Relaxed structures: HfZrTaS6

Biaxial strain was applied to a sheet of HfZrTaS6 in its plane. Positive strain is tensile. Only the atoms relaxed in the strained cells.

A sheet of HfZrTaS6, relaxed in r2SCAN-L (VASP):
9
Lattice="-9.4307 0.0006 0 0.6683 -3.4874 0 0 0 16.0175" pbc="T T F"
S -4.628 -2.695 6.52
S -8.109 -1.554 6.53
S -2.086 -0.4 6.568
Ta -2.711 -2.327 8.019
Zr -6.045 -1.158 8.015
Hf -0.012 -0.002 8.001
S -6.764 -3.104 9.495
S -0.732 -1.948 9.47
S -3.962 -0.759 9.482

A sheet of HfZrTaS6, relaxed in AM05 (SIESTA):
9
Lattice="-9.3103 0.0005 0 0.6598 -3.4429 0 0 0 16.0175" pbc="T T F"
S -4.568 -2.66 6.508
S -8.005 -1.534 6.512
S -2.063 -0.395 6.551
Ta -2.672 -2.297 8.018
Zr -5.969 -1.144 8.012
Hf -0.013 -0.003 8.004
S -6.675 -3.064 9.512
S -0.727 -1.924 9.489
S -3.909 -0.749 9.492

A sheet of HfZrTaS6, -1.2% biaxial strain in its plane, relaxed in r2SCAN (VASP):
9
Lattice="-9.3376 -0.0014 0 0.661 -3.4493 0 0 0 16.0175" pbc="T T F"
S -4.583 -2.666 6.507
S -8.031 -1.539 6.514
S -2.063 -0.395 6.553
Ta -2.681 -2.302 8.017
Zr -5.987 -1.147 8.014
Hf -0.013 -0.002 8.003
S -6.7 -3.072 9.513
S -0.725 -1.927 9.485
S -3.923 -0.752 9.493

A sheet of HfZrTaS6, -1.2% biaxial strain in its plane, relaxed in PBEsol (VASP):
9
Lattice="-9.1734 0.0015 0 0.6504 -3.3942 0 0 0 16.0175" pbc="T T F"
S -4.506 -2.623 6.489
S -7.889 -1.512 6.493
S -2.027 -0.388 6.533
Ta -2.631 -2.264 8.017
Zr -5.882 -1.127 8.009
Hf -0.013 -0.002 8.008
S -6.575 -3.019 9.532
S -0.712 -1.896 9.508
S -3.857 -0.739 9.51

A sheet of HfZrTaS6, -1.2% biaxial strain in its plane, relaxed in AM05 (SIESTA):
9
Lattice="-9.2002 -0.0001 0 0.6517 -3.401 0 0 0 16.0175" pbc="T T F"
S -4.517 -2.629 6.491
S -7.911 -1.516 6.493
S -2.035 -0.39 6.534
Ta -2.639 -2.269 8.016
Zr -5.9 -1.131 8.01
Hf -0.012 -0.002 8.008
S -6.595 -3.027 9.533
S -0.717 -1.9 9.508
S -3.866 -0.741 9.508

A sheet of HfZrTaS6, +1.2% biaxial strain in its plane, relaxed in r2SCAN (VASP):
9
Lattice="-9.5644 -0.0014 0 0.6771 -3.5331 0 0 0 16.0175" pbc="T T F"
S -4.688 -2.73 6.541
S -8.226 -1.576 6.554
S -2.117 -0.406 6.59
Ta -2.75 -2.359 8.019
Zr -6.129 -1.174 8.017
Hf -0.016 -0.003 7.999
S -0.746 -1.974 9.447
S -6.863 -3.147 9.472
S -4.014 -0.769 9.46

A sheet of HfZrTaS6, +1.2% biaxial strain in its plane, relaxed in PBEsol (VASP):
9
Lattice="-9.3963 0.0016 0 0.6662 -3.4766 0 0 0 16.0175" pbc="T T F"
S -4.61 -2.686 6.525
S -8.079 -1.548 6.533
S -2.082 -0.399 6.568
Ta -2.699 -2.319 8.019
Zr -6.021 -1.154 8.013
Hf -0.015 -0.003 8.003
S -6.737 -3.093 9.491
S -0.732 -1.943 9.47
S -3.945 -0.756 9.478

A sheet of HfZrTaS6, +1.2% biaxial strain in its plane, relaxed in r2SCAN-L (VASP):
9
Lattice="-9.5444 0.0006 0 0.6764 -3.5296 0 0 0 16.0175" pbc="T T F"
S -4.68 -2.727 6.539
S -8.207 -1.573 6.55
S -2.113 -0.405 6.587
Ta -2.746 -2.356 8.021
Zr -6.116 -1.172 8.017
Hf -0.014 -0.003 7.998
S -0.742 -1.972 9.449
S -6.847 -3.142 9.474
S -4.008 -0.768 9.466

A sheet of HfZrTaS6, +1.2% biaxial strain in its plane, relaxed in AM05 (SIESTA):
9
Lattice="-9.4237 -0.0001 0 0.6676 -3.4836 0 0 0 16.0175" pbc="T T F"
S -4.621 -2.691 6.526
S -8.103 -1.553 6.532
S -2.09 -0.401 6.568
Ta -2.707 -2.325 8.018
Zr -6.039 -1.157 8.014
Hf -0.014 -0.003 8.003
S -6.757 -3.101 9.492
S -0.738 -1.947 9.47
S -3.954 -0.758 9.476

A sheet of HfZrTaS6, +2.4% biaxial strain in its plane, relaxed in r2SCAN (VASP):
9
Lattice="-9.6778 -0.0014 0 0.6851 -3.575 0 0 0 16.0175" pbc="T T F"
S -4.741 -2.762 6.558
S -8.323 -1.595 6.575
S -2.144 -0.411 6.608
Ta -2.786 -2.387 8.02
Zr -6.199 -1.188 8.019
Hf -0.017 -0.003 7.997
S -0.756 -1.998 9.428
S -4.06 -0.778 9.443
S -6.945 -3.184 9.451

A sheet of HfZrTaS6, +2.4% biaxial strain in its plane, relaxed in PBEsol (VASP):
9
Lattice="-9.5077 0.0016 0 0.6741 -3.5179 0 0 0 16.0175" pbc="T T F"
S -4.662 -2.717 6.542
S -8.175 -1.567 6.554
S -2.109 -0.404 6.587
Ta -2.733 -2.347 8.02
Zr -6.091 -1.167 8.015
Hf -0.016 -0.003 8
S -6.817 -3.13 9.47
S -0.743 -1.966 9.45
S -3.989 -0.764 9.461

A sheet of HfZrTaS6, +2.4% biaxial strain in its plane, relaxed in AM05 (SIESTA):
9
Lattice="-9.5354 -0.0001 0 0.6755 -3.525 0 0 0 16.0175" pbc="T T F"
S -4.673 -2.723 6.543
S -8.198 -1.571 6.552
S -2.117 -0.406 6.587
Ta -2.742 -2.353 8.019
Zr -6.108 -1.171 8.016
Hf -0.015 -0.003 8
S -6.838 -3.137 9.471
S -0.749 -1.971 9.451
S -3.999 -0.766 9.46
